TaNbS5 (P2/m)

This crystal was modelled from TaNbO5 (P2/m; itself made from Ta2O5 by substitution) by replacing O by S.

Method
We optimised the atoms and lattice with plane-wave PBEsol in Quantum ESPRESSO, keeping the symmetry. We then ran the hybrid HSE06@PBE (GPAW) on the result. For comparison we relaxed it with the machine-learned potential MACE-MPA-0.

Computing times, on virtual CPUs of a shared server
Method | k-points | One run
PBEsol (Quantum ESPRESSO) | 4×6×2 | 3.7 min on 8 CPUs
HSE06@PBE (GPAW) | 2×3×1 | not given
MACE-MPA-0 | n/a | under 1 s on 1 CPU
One run is the wall time to compute the 14-atom cell from scratch, at fixed geometry with those k-points, plus any analysis of its bands, orbitals and charges, which differs between methods.

A machine-learned potential finds that this structure, once disturbed, distorts and gains at least 27 meV per atom. The formation energy's elemental references include the S8 molecule.

Properties
Property | PBEsol | HSE06@PBE | MACE-MPA-0
Band gap (eV) | 0.46 | 1.26 | n/a
Formation energy (eV/atom) | −0.648 | n/a | −0.607
Volume per atom (Å³) | 25.59 | n/a | 26.51
Harmonic-mean electron mass (m_e) | 0.409 | n/a | n/a

In PBEsol the gap is nearly direct; the valence edge is mainly S p; the conduction edge is mainly Nb d and Ta d. mBJ in the program VASP has no result, as it failed a test of convergence.

Stability
At 0 K, MACE-MPA-0 finds it unstable, with imaginary vibration at the zone centre (down to 29i cm⁻¹).

Structure
{"space_group": "P2/m (No. 10)", "abc_angstrom": [5.975, 3.902, 15.366], "angles": [90, 90.06, 90], "sites": [["S", "2m", 0.6573, 0, 0.1221], ["S", "2m", 0.1555, 0, 0.3786], ["S", "2n", 0.2946, 0.5, 0.7049], ["S", "2n", 0.2069, 0.5, 0.2062], ["S", "1b", 0, 0.5, 0], ["S", "1h", 0.5, 0.5, 0.5], ["Nb", "2n", 0.1341, 0.5, 0.8573], ["Ta", "2n", 0.3641, 0.5, 0.3576]]}